Relaxed structures: La2RhNiB2N2

In La2RhNiB2N2, every Rh atom was replaced by Ga, In or Pt. Each began in the structure of La2RhNiB2N2, and the atoms and the lattice relaxed within its symmetry.

La2RhNiB2N2 (P-4m2), relaxed in LDA (VASP):
{"group": "P-4m2", "cell": {"a": 3.714, "c": 7.471}, "sites": [["B", "2g", 0, 0.5, 0.8554], ["La", "2g", 0, 0.5, 0.3283], ["N", "2g", 0, 0.5, 0.661], ["Ni", "1a", 0, 0, 0], ["Rh", "1b", 0.5, 0.5, 0]]}

La2RhNiB2N2 (P-4m2), relaxed in MS0 (VASP):
{"group": "P-4m2", "cell": {"a": 3.762, "c": 7.537}, "sites": [["B", "2g", 0, 0.5, 0.8517], ["La", "2g", 0, 0.5, 0.3246], ["N", "2g", 0, 0.5, 0.6602], ["Ni", "1a", 0, 0, 0], ["Rh", "1b", 0.5, 0.5, 0]]}

La2RhNiB2N2 (P-4m2), relaxed in HISS+SOC (our DFT code):
{"group": "P-4m2", "cell": {"a": 3.784, "c": 7.41}, "sites": [["B", "2g", 0, 0.5, 0.8588], ["La", "2g", 0, 0.5, 0.3244], ["N", "2g", 0, 0.5, 0.6651], ["Ni", "1a", 0, 0, 0], ["Rh", "1b", 0.5, 0.5, 0]]}

La2GaNiB2N2 (P-4m2), relaxed in PBEsol (our DFT code):
{"group": "P-4m2", "cell": {"a": 3.673, "c": 7.886}, "sites": [["B", "2g", 0, 0.5, 0.8338], ["Ga", "1b", 0.5, 0.5, 0], ["La", "2g", 0, 0.5, 0.331], ["N", "2g", 0, 0.5, 0.6493], ["Ni", "1a", 0, 0, 0]]}

La2GaNiB2N2 (P-4m2), relaxed in LDA (VASP):
{"group": "P-4m2", "cell": {"a": 3.648, "c": 7.818}, "sites": [["B", "2g", 0, 0.5, 0.8349], ["Ga", "1b", 0.5, 0.5, 0], ["La", "2g", 0, 0.5, 0.3312], ["N", "2g", 0, 0.5, 0.6499], ["Ni", "1a", 0, 0, 0]]}

La2GaNiB2N2 (P-4m2), relaxed in MS0 (VASP):
{"group": "P-4m2", "cell": {"a": 3.691, "c": 7.931}, "sites": [["B", "2g", 0, 0.5, 0.8328], ["Ga", "1b", 0.5, 0.5, 0], ["La", "2g", 0, 0.5, 0.3296], ["N", "2g", 0, 0.5, 0.6502], ["Ni", "1a", 0, 0, 0]]}

La2GaNiB2N2 (P-4m2), relaxed in SCAN (VASP):
{"group": "P-4m2", "cell": {"a": 3.693, "c": 7.932}, "sites": [["B", "2g", 0, 0.5, 0.834], ["Ga", "1b", 0.5, 0.5, 0], ["La", "2g", 0, 0.5, 0.3299], ["N", "2g", 0, 0.5, 0.651], ["Ni", "1a", 0, 0, 0]]}

La2GaNiB2N2 (P-4m2), relaxed in HSE06 (our DFT code):
{"group": "P-4m2", "cell": {"a": 3.688, "c": 7.974}, "sites": [["B", "2g", 0, 0.5, 0.8311], ["Ga", "1b", 0.5, 0.5, 0], ["La", "2g", 0, 0.5, 0.3308], ["N", "2g", 0, 0.5, 0.6498], ["Ni", "1a", 0, 0, 0]]}

La2GaNiB2N2 (P-4m2), relaxed in HISS+SOC (our DFT code):
{"group": "P-4m2", "cell": {"a": 3.679, "c": 7.975}, "sites": [["B", "2g", 0, 0.5, 0.8312], ["Ga", "1b", 0.5, 0.5, 0], ["La", "2g", 0, 0.5, 0.3294], ["N", "2g", 0, 0.5, 0.6506], ["Ni", "1a", 0, 0, 0]]}

La2InNiB2N2 (P-4m2), unstable to distortion according to a learned potential, relaxed in PBEsol (our DFT code):
{"group": "P-4m2", "cell": {"a": 3.742, "c": 8.113}, "sites": [["B", "2g", 0, 0.5, 0.8211], ["In", "1b", 0.5, 0.5, 0], ["La", "2g", 0, 0.5, 0.3369], ["N", "2g", 0, 0.5, 0.6435], ["Ni", "1a", 0, 0, 0]]}

La2InNiB2N2 (P-4m2), unstable to distortion according to a learned potential, relaxed in LDA (VASP):
{"group": "P-4m2", "cell": {"a": 3.714, "c": 8.052}, "sites": [["B", "2g", 0, 0.5, 0.822], ["In", "1b", 0.5, 0.5, 0], ["La", "2g", 0, 0.5, 0.3371], ["N", "2g", 0, 0.5, 0.6441], ["Ni", "1a", 0, 0, 0]]}

La2InNiB2N2 (P-4m2), unstable to distortion according to a learned potential, relaxed in MS0 (VASP):
{"group": "P-4m2", "cell": {"a": 3.769, "c": 8.137}, "sites": [["B", "2g", 0, 0.5, 0.8202], ["In", "1b", 0.5, 0.5, 0], ["La", "2g", 0, 0.5, 0.336], ["N", "2g", 0, 0.5, 0.6443], ["Ni", "1a", 0, 0, 0]]}

La2InNiB2N2 (P-4m2), unstable to distortion according to a learned potential, relaxed in SCAN (VASP):
{"group": "P-4m2", "cell": {"a": 3.77, "c": 8.141}, "sites": [["B", "2g", 0, 0.5, 0.8215], ["In", "1b", 0.5, 0.5, 0], ["La", "2g", 0, 0.5, 0.3363], ["N", "2g", 0, 0.5, 0.6452], ["Ni", "1a", 0, 0, 0]]}

La2InNiB2N2 (P-4m2), unstable to distortion according to a learned potential, relaxed in HSE06 (our DFT code):
{"group": "P-4m2", "cell": {"a": 3.76, "c": 8.19}, "sites": [["B", "2g", 0, 0.5, 0.8187], ["In", "1b", 0.5, 0.5, 0], ["La", "2g", 0, 0.5, 0.3367], ["N", "2g", 0, 0.5, 0.644], ["Ni", "1a", 0, 0, 0]]}

La2InNiB2N2 (P-4m2), unstable to distortion according to a learned potential, relaxed in HISS+SOC (our DFT code):
{"group": "P-4m2", "cell": {"a": 3.753, "c": 8.18}, "sites": [["B", "2g", 0, 0.5, 0.8187], ["In", "1b", 0.5, 0.5, 0], ["La", "2g", 0, 0.5, 0.3361], ["N", "2g", 0, 0.5, 0.6448], ["Ni", "1a", 0, 0, 0]]}

La2PtNiB2N2 (P-4m2), relaxed in PBEsol (our DFT code):
{"group": "P-4m2", "cell": {"a": 3.716, "c": 7.755}, "sites": [["B", "2g", 0, 0.5, 0.8434], ["La", "2g", 0, 0.5, 0.3321], ["N", "2g", 0, 0.5, 0.6567], ["Ni", "1a", 0, 0, 0], ["Pt", "1b", 0.5, 0.5, 0]]}

La2PtNiB2N2 (P-4m2), relaxed in LDA (VASP):
{"group": "P-4m2", "cell": {"a": 3.697, "c": 7.693}, "sites": [["B", "2g", 0, 0.5, 0.8443], ["La", "2g", 0, 0.5, 0.3325], ["N", "2g", 0, 0.5, 0.6573], ["Ni", "1a", 0, 0, 0], ["Pt", "1b", 0.5, 0.5, 0]]}

La2PtNiB2N2 (P-4m2), relaxed in MS0 (VASP):
{"group": "P-4m2", "cell": {"a": 3.724, "c": 7.799}, "sites": [["B", "2g", 0, 0.5, 0.8411], ["La", "2g", 0, 0.5, 0.3294], ["N", "2g", 0, 0.5, 0.6569], ["Ni", "1a", 0, 0, 0], ["Pt", "1b", 0.5, 0.5, 0]]}

La2PtNiB2N2 (P-4m2), relaxed in SCAN (VASP):
{"group": "P-4m2", "cell": {"a": 3.723, "c": 7.798}, "sites": [["B", "2g", 0, 0.5, 0.8432], ["La", "2g", 0, 0.5, 0.3299], ["N", "2g", 0, 0.5, 0.658], ["Ni", "1a", 0, 0, 0], ["Pt", "1b", 0.5, 0.5, 0]]}

La2PtNiB2N2 (P-4m2), relaxed in HSE06 (our DFT code):
{"group": "P-4m2", "cell": {"a": 3.736, "c": 7.798}, "sites": [["B", "2g", 0, 0.5, 0.8409], ["La", "2g", 0, 0.5, 0.3306], ["N", "2g", 0, 0.5, 0.6568], ["Ni", "1a", 0, 0, 0], ["Pt", "1b", 0.5, 0.5, 0]]}

La2PtNiB2N2 (P-4m2), relaxed in HISS+SOC (our DFT code):
{"group": "P-4m2", "cell": {"a": 3.728, "c": 7.787}, "sites": [["B", "2g", 0, 0.5, 0.8411], ["La", "2g", 0, 0.5, 0.3294], ["N", "2g", 0, 0.5, 0.6576], ["Ni", "1a", 0, 0, 0], ["Pt", "1b", 0.5, 0.5, 0]]}
